Relaxed structures: TlF

In a sheet of TlF, every Tl atom was replaced by Rb, In or Cs. Each began in the structure of TlF, and the atoms and the in-plane lattice relaxed within its symmetry.

A sheet of TlF, relaxed in r2SCAN (VASP):
8
Lattice="5.2094 0 0 0 5.209 0 0 0 16.1202" pbc="T T F"
Tl 0.003 1.302 6.468
Tl 2.602 3.907 6.468
F 2.62 1.302 7.226
F 5.194 3.907 7.226
F 0.015 1.302 8.894
F 2.59 3.907 8.894
Tl 2.608 1.302 9.653
Tl 5.206 3.907 9.653

A sheet of TlF, relaxed in PBEsol (GPAW):
8
Lattice="5.1974 0 0 0 5.1969 0 0 0 16.1202" pbc="T T F"
Tl 0.003 1.299 6.49
Tl 2.596 3.898 6.49
F 2.613 1.299 7.21
F 5.183 3.898 7.21
F 0.014 1.299 8.91
F 2.584 3.898 8.91
Tl 2.602 1.299 9.63
Tl 5.194 3.898 9.63

A sheet of TlF, relaxed in LDA (Quantum ESPRESSO):
8
Lattice="5.0103 0 0 0 5.0096 0 0 0 16.1202" pbc="T T F"
Tl 0.003 1.252 6.47
Tl 2.502 3.757 6.47
F 2.514 1.252 7.252
F 5.002 3.757 7.252
F 0.008 1.252 8.869
F 2.497 3.757 8.869
Tl 2.508 1.252 9.651
Tl 5.007 3.757 9.651

A sheet of TlF, relaxed in vdW-DF-cx (SIESTA):
8
Lattice="5.299 0 0 0 5.2983 0 0 0 16.1202" pbc="T T F"
Tl 0.001 1.325 6.482
Tl 2.648 3.974 6.482
F 2.656 1.325 7.153
F 5.293 3.974 7.153
F 0.006 1.325 8.968
F 2.643 3.974 8.968
Tl 2.651 1.325 9.638
Tl 5.298 3.974 9.638

A sheet of RbF, relaxed in r2SCAN (VASP):
8
Lattice="5.5295 0 0 0 5.529 0 0 0 16.1884" pbc="T T F"
Rb 0 1.382 6.663
Rb 2.765 4.147 6.663
F 2.765 1.382 6.762
F 0 4.147 6.762
F 0 1.382 9.427
F 2.765 4.147 9.427
Rb 2.765 1.382 9.525
Rb 0 4.147 9.525

A sheet of RbF, relaxed in vdW-DF-cx (SIESTA):
8
Lattice="5.5532 0 0 0 5.5535 0 0 0 16.1884" pbc="T T F"
Rb 0 1.388 6.664
Rb 2.777 4.165 6.664
F 2.777 1.388 6.764
F 0 4.165 6.764
F 0 1.388 9.424
F 2.777 4.165 9.424
Rb 2.777 1.388 9.524
Rb 0 4.165 9.524

A sheet of InF, relaxed in r2SCAN (VASP):
8
Lattice="5.7509 0 0 0 4.5576 0 0 0 16.1364" pbc="T T F"
In 5.732 1.139 6.482
In 2.894 3.418 6.482
F 3.499 1.139 7.442
F 5.128 3.418 7.442
F 0.623 1.139 8.694
F 2.252 3.418 8.694
In 2.857 1.139 9.655
In 0.019 3.418 9.655

A sheet of InF, relaxed in vdW-DF-cx (SIESTA):
8
Lattice="5.7183 0 0 0 4.71 0 0 0 16.1364" pbc="T T F"
In 0.032 1.178 6.485
In 2.827 3.533 6.485
F 3.436 1.178 7.35
F 5.142 3.533 7.35
F 0.577 1.178 8.787
F 2.282 3.533 8.787
In 2.891 1.178 9.652
In 5.686 3.533 9.652

A sheet of CsF, relaxed in r2SCAN (VASP):
8
Lattice="5.8926 0 0 0 5.8921 0 0 0 16.3656" pbc="T T F"
Cs 0 1.473 6.632
Cs 2.946 4.419 6.632
F 2.946 1.473 6.83
F 0 4.419 6.83
F 0 1.473 9.535
F 2.946 4.419 9.535
Cs 2.946 1.473 9.733
Cs 0 4.419 9.733

A sheet of CsF, relaxed in LDA (Quantum ESPRESSO):
8
Lattice="5.6746 0 0 0 5.6746 0 0 0 16.3656" pbc="T T F"
Cs 0 1.419 6.669
Cs 2.837 4.256 6.669
F 2.837 1.419 6.912
F 0 4.256 6.912
F 0 1.419 9.454
F 2.837 4.256 9.454
Cs 2.837 1.419 9.697
Cs 0 4.256 9.697

A sheet of CsF, relaxed in vdW-DF-cx (SIESTA):
8
Lattice="5.8551 0 0 0 5.858 0 0 0 16.3656" pbc="T T F"
Cs 0 1.465 6.636
Cs 2.928 4.394 6.636
F 2.928 1.465 6.873
F 0 4.394 6.873
F 0 1.465 9.492
F 2.928 4.394 9.492
Cs 2.928 1.465 9.73
Cs 0 4.394 9.73

A sheet of CsF, held on the lattice of TlF, relaxed in r2SCAN (VASP):
8
Lattice="5.2117 0 0 0 5.207 0 0 0 16.1202" pbc="T T F"
Cs 0 1.302 6.229
Cs 2.606 3.905 6.229
F 2.606 1.302 7.043
F 0 3.905 7.043
F 0 1.302 9.077
F 2.606 3.905 9.077
Cs 2.606 1.302 9.892
Cs 0 3.905 9.892

A sheet of CsF, held on the lattice of TlF, relaxed in PBEsol (GPAW):
8
Lattice="5.198 0 0 0 5.1959 0 0 0 16.1202" pbc="T T F"
Cs 0 1.299 6.26
Cs 2.599 3.897 6.26
F 2.599 1.299 7.033
F 0 3.897 7.033
F 0 1.299 9.087
F 2.599 3.897 9.087
Cs 2.599 1.299 9.86
Cs 0 3.897 9.86

A sheet of CsF, held on the lattice of TlF, relaxed in vdW-DF-cx (SIESTA):
8
Lattice="5.299 0 0 0 5.299 0 0 0 16.1202" pbc="T T F"
Cs 0 1.325 6.289
Cs 2.65 3.974 6.289
F 2.65 1.325 7.008
F 0 3.974 7.008
F 0 1.325 9.112
F 2.65 3.974 9.112
Cs 2.65 1.325 9.832
Cs 0 3.974 9.832
